Tetragonal CuHg2GaSe4 from first principles

The starting structure is a calculated one from the Alexandria database (agm004786360).

Structure relaxed by r2SCAN in our DFT code. Also run on that structure: the hybrid HSE06 (our DFT code).

Computing times, on virtual CPUs of a shared AMD EPYC server
Method | k-points | One run
r2SCAN (our DFT code) | 6×6×6 | 2.1 min on 1 CPU
r2SCAN+rVV10 (VASP) | 6×6×6 | not given
HSE06 (our DFT code) | 4×4×4 | 1.7 min on 2 CPUs
Hartree-Fock+SOC (our DFT code) | 4×4×4 | 8.8 min on 8 CPUs
One run is the wall time to compute the 8-atom cell from scratch, at fixed geometry with those k-points, plus any analysis of its bands, orbitals and charges, which differs between methods.

Spin-orbit coupling is left out of the properties listed below, though the crystal holds Hg. For the thermal conductivity, force constants were fitted to randomly displaced supercells, with k-meshes of their own, for the phonons' Boltzmann equation with three-phonon, four-phonon and isotope scattering. The crystal is perfect, ordered and at its 0 K volume, and conduction and scattering by electrons are left out. With r2SCAN or PBEsol, half of about 90 measured crystals came within a fifth and nine in ten within a factor of 2, not counting the softest and most anharmonic, for which no value is given. Heat that tunnels between modes is added, by Wigner's formula. Where a gap was too narrow for Born charges, long-range dipole forces are left out, which in tests changed a value by up to about 10%. A learned potential lacks long-range dipole forces, and is typically 10 to 25% from DFT.

The crystal is tetragonal (I-4). Its primitive cell in extended XYZ format, in Å:
8
Lattice="-2.9639 2.9639 5.7773 2.9639 -2.9639 5.7773 2.9639 2.9639 -5.7773" pbc="T T T"
Cu 0 0 0
Ga 0 2.964 2.889
Se -1.488 1.711 4.352
Se 1.711 1.488 7.202
Se 4.451 1.253 -1.425
Se 1.253 1.476 1.425
Hg 0 0 5.777
Hg 2.964 0 2.889

At 0 K, r2SCAN finds no imaginary vibration at the zone centre.

Property | r2SCAN | HSE06
Band gap (eV) | 0.00 | 0.44
Formation energy (eV/atom) | −0.415 | n/a
Volume per atom (Å³) | 25.38 | n/a
Mean lattice thermal conductivity at 300 K (W/(m K)) | 1.09 | n/a

It has no band gap in r2SCAN. Hartree-Fock typically makes a semiconductor's gap 5.9 eV too wide. Hartree-Fock+SOC in our DFT code disagrees on the band gap, giving 6.50 eV. PBEsol in our DFT code disagrees on the mean lattice thermal conductivity at 300 K, giving 1.59 W/(m K).